Relaxed structures: Ta2O5

A uniaxial stress strained Ta2O5 along [001]. Positive strain is tensile. The atoms and the rest of the lattice relaxed, so that the only stress is the imposed one.

Ta2O5 (Cm), relaxed in PBE (VASP):
{"group": "Cm", "cell": {"a": 12.752, "b": 7.068, "c": 7.209, "beta": 121.68}, "sites": [["O", "2a", 0.0611, 0, 0.8843], ["O", "2a", 0.195, 0, 0.6606], ["O", "2a", 0.2139, 0.5, 0.7048], ["O", "2a", 0.2806, 0, 0.2876], ["O", "2a", 0.3309, 0.5, 0.3189], ["O", "2a", 0.4598, 0.5, 0.0765], ["O", "2a", 0.4732, 0, 0.8644], ["O", "4b", 0.1228, 0.3069, 0.2867], ["O", "4b", 0.163, 0.2917, 0.9638], ["O", "4b", 0.3633, 0.2689, 0.6504], ["O", "4b", 0.3645, 0.2001, 0.0314], ["Ta", "2a", 0.2398, 0.5, 0.4702], ["Ta", "2a", 0.2453, 0, 0.9813], ["Ta", "2a", 0.2858, 0.5, 0.022], ["Ta", "2a", 0.3103, 0, 0.5748], ["Ta", "4b", 0.0136, 0.2359, 0.9847]]}

Ta2O5 (Cm), +1.5% uniaxial strain along [001], relaxed in PBE (VASP):
{"group": "Cm", "cell": {"a": 12.759, "b": 7.059, "c": 7.317, "beta": 122.25}, "sites": [["O", "2a", 0.0295, 0.5, 0.1347], ["O", "2a", 0.0399, 0, 0.9231], ["O", "2a", 0.1708, 0, 0.6855], ["O", "2a", 0.2187, 0.5, 0.7125], ["O", "2a", 0.2835, 0, 0.295], ["O", "2a", 0.3034, 0.5, 0.3363], ["O", "2a", 0.4393, 0.5, 0.1125], ["O", "4b", 0.1359, 0.2995, 0.9689], ["O", "4b", 0.1364, 0.2315, 0.3507], ["O", "4b", 0.3386, 0.2073, 0.0382], ["O", "4b", 0.3759, 0.1929, 0.7144], ["Ta", "2a", 0.1914, 0.5, 0.4275], ["Ta", "2a", 0.2153, 0, 0.9795], ["Ta", "2a", 0.2547, 0.5, 0.0167], ["Ta", "2a", 0.2571, 0, 0.5269], ["Ta", "4b", 0.4864, 0.2636, 0.013]]}

Ta2O5 (Cm), +3% uniaxial strain along [001], relaxed in PBE (VASP):
{"group": "Cm", "cell": {"a": 12.768, "b": 7.046, "c": 7.425, "beta": 122.78}, "sites": [["O", "2a", 0.0319, 0.5, 0.134], ["O", "2a", 0.0395, 0, 0.9225], ["O", "2a", 0.1725, 0, 0.6899], ["O", "2a", 0.2182, 0.5, 0.7132], ["O", "2a", 0.2813, 0, 0.2953], ["O", "2a", 0.3018, 0.5, 0.3345], ["O", "2a", 0.4398, 0.5, 0.1095], ["O", "4b", 0.136, 0.2317, 0.3521], ["O", "4b", 0.1364, 0.2992, 0.9694], ["O", "4b", 0.3399, 0.2066, 0.0399], ["O", "4b", 0.3747, 0.1927, 0.7156], ["Ta", "2a", 0.1929, 0.5, 0.4292], ["Ta", "2a", 0.2161, 0, 0.9802], ["Ta", "2a", 0.2542, 0, 0.5235], ["Ta", "2a", 0.2547, 0.5, 0.0134], ["Ta", "4b", 0.4864, 0.2629, 0.0107]]}

Ta2O5 (Cm), +4.5% uniaxial strain along [001], relaxed in PBE (VASP):
{"group": "Cm", "cell": {"a": 12.782, "b": 7.03, "c": 7.533, "beta": 123.24}, "sites": [["O", "2a", 0.0339, 0.5, 0.1335], ["O", "2a", 0.0399, 0, 0.9223], ["O", "2a", 0.1738, 0, 0.6945], ["O", "2a", 0.2167, 0.5, 0.7144], ["O", "2a", 0.2805, 0, 0.2973], ["O", "2a", 0.3008, 0.5, 0.3373], ["O", "2a", 0.4402, 0.5, 0.1051], ["O", "4b", 0.1353, 0.2312, 0.354], ["O", "4b", 0.1372, 0.2995, 0.9711], ["O", "4b", 0.341, 0.2067, 0.0413], ["O", "4b", 0.3736, 0.1927, 0.717], ["Ta", "2a", 0.1936, 0.5, 0.4297], ["Ta", "2a", 0.2168, 0, 0.979], ["Ta", "2a", 0.2517, 0, 0.5185], ["Ta", "2a", 0.2544, 0.5, 0.0066], ["Ta", "4b", 0.4866, 0.262, 0.0079]]}

Ta2O5 (Cm), +4.5% uniaxial strain along [001], other dimensions held, relaxed in PBE (VASP):
{"group": "Cm", "cell": {"a": 12.913, "b": 7.068, "c": 7.533, "beta": 122.82}, "sites": [["O", "2a", 0.0321, 0.5, 0.1326], ["O", "2a", 0.046, 0, 0.9323], ["O", "2a", 0.1768, 0, 0.6982], ["O", "2a", 0.2144, 0.5, 0.7107], ["O", "2a", 0.2818, 0, 0.3001], ["O", "2a", 0.2972, 0.5, 0.336], ["O", "2a", 0.4357, 0.5, 0.0941], ["O", "4b", 0.1355, 0.2295, 0.3534], ["O", "4b", 0.1371, 0.3018, 0.9703], ["O", "4b", 0.3413, 0.2065, 0.0425], ["O", "4b", 0.3746, 0.1915, 0.7196], ["Ta", "2a", 0.1898, 0.5, 0.4247], ["Ta", "2a", 0.2213, 0, 0.9845], ["Ta", "2a", 0.2517, 0.5, 0.0015], ["Ta", "2a", 0.2521, 0, 0.5205], ["Ta", "4b", 0.487, 0.2623, 0.0069]]}
